Relaxed structures: SnGeSe4

The amount of In in a sheet of SnGeSe4 was varied, by putting it in place of one Ge atom in cells of 36 and 24 atoms. In each cell the atoms and the in-plane lattice relaxed.

In substituting for Ge in a sheet of SnGeSe4, 16.7% In, spin-polarized, relaxed in PBE (GPAW):
36
Lattice="-6.5213 11.2726 0 -6.5213 -11.2726 0 0 0 16.1092" pbc="T T F"
Se -10.821 0 6.418
Se -7.592 -9.231 6.48
Se -4.438 -7.494 6.469
Se -7.523 -5.608 6.525
Se -4.455 -3.76 6.484
Se -7.507 -1.88 6.522
Se -4.445 0 6.486
Se -7.507 1.88 6.522
Se -4.455 3.76 6.484
Se -7.523 5.608 6.525
Se -4.438 7.494 6.469
Se -7.592 9.231 6.48
Sn -9.781 -1.887 8.043
Sn -9.781 1.887 8.043
Ge -6.521 -7.493 8.055
Sn -3.261 -5.636 8.055
Ge -6.521 -3.75 8.055
Sn -3.262 -1.887 8.066
Ge -6.521 0 8.055
In 0 0 8.055
Sn -3.262 1.887 8.066
Ge -6.521 3.75 8.055
Sn -3.261 5.636 8.055
Ge -6.521 7.493 8.055
Se -5.45 -9.231 9.63
Se -8.605 -7.494 9.64
Se -5.52 -5.608 9.584
Se -8.587 -3.76 9.625
Se -5.536 -1.88 9.588
Se -8.597 0 9.623
Se -5.536 1.88 9.588
Se -8.587 3.76 9.625
Se -5.52 5.608 9.584
Se -8.605 7.494 9.64
Se -5.45 9.231 9.63
Se -2.221 0 9.692

In substituting for Ge in a sheet of SnGeSe4, 25% In, spin-polarized, relaxed in PBE (GPAW):
24
Lattice="6.5463 -7.4888 0 6.5463 7.4888 0 0 0 16.1092" pbc="T T F"
Se 2.234 0 6.427
Se 5.464 -5.468 6.467
Se 8.622 -3.746 6.471
Se 5.554 -1.863 6.527
Se 8.63 0 6.464
Se 5.554 1.863 6.527
Se 8.622 3.746 6.471
Se 5.464 5.468 6.467
Sn 9.809 -1.878 8.048
Sn 9.809 1.878 8.048
Ge 6.546 -3.744 8.055
Sn 3.283 -1.878 8.061
In 0 0 8.055
Ge 6.546 0 8.055
Sn 3.283 1.878 8.061
Ge 6.546 3.744 8.055
Se 7.629 -5.468 9.642
Se 4.471 -3.746 9.638
Se 7.538 -1.863 9.582
Se 4.463 0 9.645
Se 7.538 1.863 9.582
Se 4.471 3.746 9.638
Se 7.629 5.468 9.642
Se 10.859 0 9.682
